Computed properties of Fe3AlSb (R3m)

This crystal was built from Fe3AlBi (R3m; itself made from Fe3Sn2 by substitution) by replacing Bi by Sb.

How was it computed?
We optimised the atoms and lattice with plane-wave PBE in VASP, keeping the symmetry. We then ran r2SCAN+rVV10 (VASP) on the result. For comparison we relaxed it with the machine-learned potential PET-OMat-S.

Computing times, on virtual CPUs of a shared server
Method | k-points | One run
PBE (VASP) | 8×8×8 | 3.1 min on 4 CPUs
r2SCAN+rVV10 (VASP) | 8×8×8 | 7.7 min on 6 CPUs
PET-OMat-S | n/a | under 1 s on 1 CPU
One run is the wall time to compute the 10-atom cell from scratch, at fixed geometry with those k-points, plus any analysis of its bands, orbitals and charges, which differs between methods.

Bulk Fe3AlSb was computed with parallel spins. At its relaxed geometry under PBE, one antiparallel start ends about 180 meV per magnetic atom higher, and no other order was tried.

Where are the atoms?
The crystal is trigonal (R3m). Its primitive cell in extended XYZ format, in Å:
10
Lattice="2.5926 4.4905 0 5.1852 0 0 -2.5926 1.4968 -6.4078" pbc="T T T"
Al 2.593 1.497 -4.324
Al 2.593 1.497 -0.006
Fe 5.185 4.49 -2.165
Fe 1.295 2.246 -2.165
Fe 3.89 2.246 -2.165
Fe 1.229 3.703 -4.267
Fe 0 1.574 -4.267
Fe 3.956 3.703 -4.267
Sb 2.593 4.49 -2.063
Sb 2.593 4.49 -6.349

What is known of its stability?
At 0 K, PET-OMat-S finds no imaginary vibration in a supercell of 80 atoms.

What does the calculation predict?
Property | PBE | PET-OMat-S | r2SCAN+rVV10
Formation energy (eV/atom) | −0.093 | −0.071 | n/a
Spin moment per atom (μB) | 1.17 | n/a | 1.40
Volume per atom (Å³) | 14.92 | 14.86 | n/a
Bulk modulus (GPa) | n/a | 101 | n/a

It has no band gap in PBE, and the states at the Fermi level are mainly Fe d.